Relaxed structures: HgIn

The amount of Si in strained HgIn was varied, by putting it in place of one In atom in cells of 50, 32 and 16 atoms. In each cell the atoms and the lattice normal to the strained plane relaxed.

HgIn (R-3m), under +2.4% of biaxial strain in the (0001) plane, relaxed in PBEsol+D3(BJ) (Quantum ESPRESSO):
{"group": "R-3m", "cell": {"a": 3.683, "c": 12.298}, "sites": [["Hg", "3a", 0, 0, 0], ["In", "3b", 0, 0, 0.5]]}

HgIn (R-3m), under +2.4% of biaxial strain in the (0001) plane, relaxed in r2SCAN (our DFT code):
{"group": "R-3m", "cell": {"a": 3.683, "c": 13.109}, "sites": [["Hg", "3a", 0, 0, 0], ["In", "3b", 0, 0, 0.5]]}

HgIn (R-3m), under +2.4% of biaxial strain in the (0001) plane, relaxed in AM05 (SIESTA):
{"group": "R-3m", "cell": {"a": 3.683, "c": 12.354}, "sites": [["Hg", "3a", 0, 0, 0], ["In", "3b", 0, 0, 0.5]]}

Si substituting for In in HgIn (R-3m), under +2.4% of biaxial strain in the (0001) plane, 4% Si, relaxed in PBEsol (our DFT code):
{"group": "R-3m", "cell": {"a": 18.416, "c": 12.647}, "sites": [["Hg", "3a", 0, 0, 0], ["Hg", "18f", 0, 0.2007, 0], ["Hg", "18f", 0, 0.3985, 0], ["Hg", "18h", 0.0612, 0.1224, 0.3417], ["Hg", "18h", 0.0624, 0.5312, 0.3296], ["In", "18g", 0, 0.1999, 0.5], ["In", "18g", 0, 0.4014, 0.5], ["In", "18h", 0.0678, 0.1356, 0.8328], ["In", "18h", 0.0741, 0.5371, 0.8411], ["Si", "3b", 0, 0, 0.5]]}

Si substituting for In in HgIn (R-3m), under +2.4% of biaxial strain in the (0001) plane, 4% Si, relaxed in r2SCAN (our DFT code):
{"group": "R-3m", "cell": {"a": 18.416, "c": 12.849}, "sites": [["Hg", "3a", 0, 0, 0], ["Hg", "18f", 0, 0.2005, 0], ["Hg", "18f", 0, 0.3987, 0], ["Hg", "18h", 0.0616, 0.1231, 0.3415], ["Hg", "18h", 0.0628, 0.5314, 0.3297], ["In", "18g", 0, 0.1996, 0.5], ["In", "18g", 0, 0.4014, 0.5], ["In", "18h", 0.0676, 0.1352, 0.8328], ["In", "18h", 0.0742, 0.5371, 0.8408], ["Si", "3b", 0, 0, 0.5]]}

Si substituting for In in HgIn (R-3m), under +2.4% of biaxial strain in the (0001) plane, 4% Si, relaxed in AM05 (SIESTA):
{"group": "R-3m", "cell": {"a": 18.416, "c": 12.317}, "sites": [["Hg", "3a", 0, 0, 0], ["Hg", "18f", 0, 0.2006, 0], ["Hg", "18f", 0, 0.3964, 0], ["Hg", "18h", 0.0615, 0.1229, 0.3404], ["Hg", "18h", 0.0632, 0.5316, 0.3296], ["In", "18g", 0, 0.1998, 0.5], ["In", "18g", 0, 0.4026, 0.5], ["In", "18h", 0.0676, 0.1352, 0.8334], ["In", "18h", 0.0718, 0.5359, 0.8416], ["Si", "3b", 0, 0, 0.5]]}

Si substituting for In in HgIn (R-3m), under +2.4% of biaxial strain in the (0001) plane, 6.25% Si, relaxed in PBEsol (our DFT code):
{"group": "R-3m", "cell": {"a": 14.733, "c": 12.677}, "sites": [["Hg", "3b", 0, 0, 0.5], ["Hg", "9d", 0, 0.5, 0.5], ["Hg", "18g", 0, 0.2487, 0.5], ["Hg", "18h", 0.0781, 0.1561, 0.1577], ["In", "9e", 0, 0.5, 0], ["In", "18f", 0, 0.2507, 0], ["In", "18h", 0.0826, 0.1652, 0.669], ["Si", "3a", 0, 0, 0]]}

Si substituting for In in HgIn (R-3m), under +2.4% of biaxial strain in the (0001) plane, 6.25% Si, relaxed in r2SCAN (our DFT code):
{"group": "R-3m", "cell": {"a": 14.733, "c": 12.888}, "sites": [["Hg", "3b", 0, 0, 0.5], ["Hg", "9d", 0, 0.5, 0.5], ["Hg", "18g", 0, 0.2485, 0.5], ["Hg", "18h", 0.0787, 0.1574, 0.1576], ["In", "9e", 0, 0.5, 0], ["In", "18f", 0, 0.2512, 0], ["In", "18h", 0.0825, 0.165, 0.6695], ["Si", "3a", 0, 0, 0]]}

Si substituting for In in HgIn (R-3m), under +2.4% of biaxial strain in the (0001) plane, 6.25% Si, relaxed in AM05 (SIESTA):
{"group": "R-3m", "cell": {"a": 14.733, "c": 12.324}, "sites": [["Hg", "3b", 0, 0, 0.5], ["Hg", "9d", 0, 0.5, 0.5], ["Hg", "18g", 0, 0.2471, 0.5], ["Hg", "18h", 0.0785, 0.157, 0.1585], ["In", "9e", 0, 0.5, 0], ["In", "18f", 0, 0.2513, 0], ["In", "18h", 0.0825, 0.165, 0.6693], ["Si", "3a", 0, 0, 0]]}

Si substituting for In in HgIn (R-3m), under +2.4% of biaxial strain in the (0001) plane, 12.5% Si, relaxed in PBEsol (our DFT code):
{"group": "R-3m", "cell": {"a": 7.366, "c": 24.861}, "sites": [["Hg", "6c", 0, 0, 0.2501], ["Hg", "18h", 0.0208, 0.5104, 0.7465], ["In", "3b", 0, 0, 0.5], ["In", "9d", 0, 0.5, 0.5], ["In", "9e", 0, 0.5, 0], ["Si", "3a", 0, 0, 0]]}

Si substituting for In in HgIn (R-3m), under +2.4% of biaxial strain in the (0001) plane, 12.5% Si, relaxed in PBEsol+D3(BJ) (Quantum ESPRESSO):
{"group": "R-3m", "cell": {"a": 7.366, "c": 24.115}, "sites": [["Hg", "6c", 0, 0, 0.25], ["Hg", "18h", 0.0205, 0.5103, 0.7466], ["In", "3b", 0, 0, 0.5], ["In", "9d", 0, 0.5, 0.5], ["In", "9e", 0, 0.5, 0], ["Si", "3a", 0, 0, 0]]}

Si substituting for In in HgIn (R-3m), under +2.4% of biaxial strain in the (0001) plane, 12.5% Si, relaxed in r2SCAN (our DFT code):
{"group": "R-3m", "cell": {"a": 7.366, "c": 25.435}, "sites": [["Hg", "6c", 0, 0, 0.2504], ["Hg", "18h", 0.019, 0.5095, 0.7466], ["In", "3b", 0, 0, 0.5], ["In", "9d", 0, 0.5, 0.5], ["In", "9e", 0, 0.5, 0], ["Si", "3a", 0, 0, 0]]}

Si substituting for In in HgIn (R-3m), under +2.4% of biaxial strain in the (0001) plane, 12.5% Si, relaxed in AM05 (SIESTA):
{"group": "R-3m", "cell": {"a": 7.366, "c": 24.275}, "sites": [["Hg", "6c", 0, 0, 0.2499], ["Hg", "18h", 0.0222, 0.5111, 0.7469], ["In", "3b", 0, 0, 0.5], ["In", "9d", 0, 0.5, 0.5], ["In", "9e", 0, 0.5, 0], ["Si", "3a", 0, 0, 0]]}
